Relaxed structures: MnSi

In MnSi, every Si atom was replaced by Al, V or Ge. Each began in the structure of MnSi, and the atoms and the lattice relaxed within its symmetry.

MnSi (Pm-3m), relaxed in LDA (GPAW):
{"group": "Pm-3m", "cell": {"a": 2.753}, "sites": [["Mn", "1a", 0, 0, 0], ["Si", "1b", 0.5, 0.5, 0.5]]}

MnSi (Pm-3m), relaxed in SCAN (VASP):
{"group": "Pm-3m", "cell": {"a": 2.758}, "sites": [["Mn", "1a", 0, 0, 0], ["Si", "1b", 0.5, 0.5, 0.5]]}

MnSi (Pm-3m), relaxed in r2SCAN-L (VASP):
{"group": "Pm-3m", "cell": {"a": 2.776}, "sites": [["Mn", "1a", 0, 0, 0], ["Si", "1b", 0.5, 0.5, 0.5]]}

MnSi (Pm-3m), relaxed in optB88-vdW (SIESTA):
{"group": "Pm-3m", "cell": {"a": 2.815}, "sites": [["Mn", "1a", 0, 0, 0], ["Si", "1b", 0.5, 0.5, 0.5]]}

MnAl (Pm-3m), spin-polarized, relaxed in r2SCAN (VASP):
{"group": "Pm-3m", "cell": {"a": 3.026}, "sites": [["Al", "1b", 0.5, 0.5, 0.5], ["Mn", "1a", 0, 0, 0]]}

MnAl (Pm-3m), spin-polarized, relaxed in SCAN (VASP):
{"group": "Pm-3m", "cell": {"a": 3.01}, "sites": [["Al", "1b", 0.5, 0.5, 0.5], ["Mn", "1a", 0, 0, 0]]}

MnAl (Pm-3m), spin-polarized, relaxed in r2SCAN-L (VASP):
{"group": "Pm-3m", "cell": {"a": 2.93}, "sites": [["Al", "1b", 0.5, 0.5, 0.5], ["Mn", "1a", 0, 0, 0]]}

MnV (Pm-3m), relaxed in SCAN (VASP):
{"group": "Pm-3m", "cell": {"a": 2.851}, "sites": [["Mn", "1a", 0, 0, 0], ["V", "1b", 0.5, 0.5, 0.5]]}

MnV (Pm-3m), relaxed in r2SCAN-L (VASP):
{"group": "Pm-3m", "cell": {"a": 2.866}, "sites": [["Mn", "1a", 0, 0, 0], ["V", "1b", 0.5, 0.5, 0.5]]}

MnGe (Pm-3m), spin-polarized, relaxed in r2SCAN (VASP):
{"group": "Pm-3m", "cell": {"a": 3.192}, "sites": [["Ge", "1b", 0.5, 0.5, 0.5], ["Mn", "1a", 0, 0, 0]]}

MnGe (Pm-3m), spin-polarized, relaxed in PBEsol (VASP):
{"group": "Pm-3m", "cell": {"a": 2.894}, "sites": [["Ge", "1b", 0.5, 0.5, 0.5], ["Mn", "1a", 0, 0, 0]]}

MnGe (Pm-3m), spin-polarized, relaxed in LDA (GPAW):
{"group": "Pm-3m", "cell": {"a": 2.867}, "sites": [["Ge", "1b", 0.5, 0.5, 0.5], ["Mn", "1a", 0, 0, 0]]}

MnGe (Pm-3m), spin-polarized, relaxed in SCAN (VASP):
{"group": "Pm-3m", "cell": {"a": 3.144}, "sites": [["Ge", "1b", 0.5, 0.5, 0.5], ["Mn", "1a", 0, 0, 0]]}

MnGe (Pm-3m), spin-polarized, relaxed in r2SCAN-L (VASP):
{"group": "Pm-3m", "cell": {"a": 2.927}, "sites": [["Ge", "1b", 0.5, 0.5, 0.5], ["Mn", "1a", 0, 0, 0]]}

MnGe (Pm-3m), held on the lattice of MnSi, spin-polarized, relaxed in r2SCAN (VASP):
{"group": "Pm-3m", "cell": {"a": 2.766}, "sites": [["Ge", "1b", 0.5, 0.5, 0.5], ["Mn", "1a", 0, 0, 0]]}

MnGe (Pm-3m), held on the lattice of MnSi, spin-polarized, relaxed in PBEsol (VASP):
{"group": "Pm-3m", "cell": {"a": 2.768}, "sites": [["Ge", "1b", 0.5, 0.5, 0.5], ["Mn", "1a", 0, 0, 0]]}

MnGe (Pm-3m), held on the lattice of MnSi, spin-polarized, relaxed in SCAN (VASP):
{"group": "Pm-3m", "cell": {"a": 2.758}, "sites": [["Ge", "1b", 0.5, 0.5, 0.5], ["Mn", "1a", 0, 0, 0]]}

MnGe (Pm-3m), held on the lattice of MnSi, spin-polarized, relaxed in r2SCAN-L (VASP):
{"group": "Pm-3m", "cell": {"a": 2.776}, "sites": [["Ge", "1b", 0.5, 0.5, 0.5], ["Mn", "1a", 0, 0, 0]]}
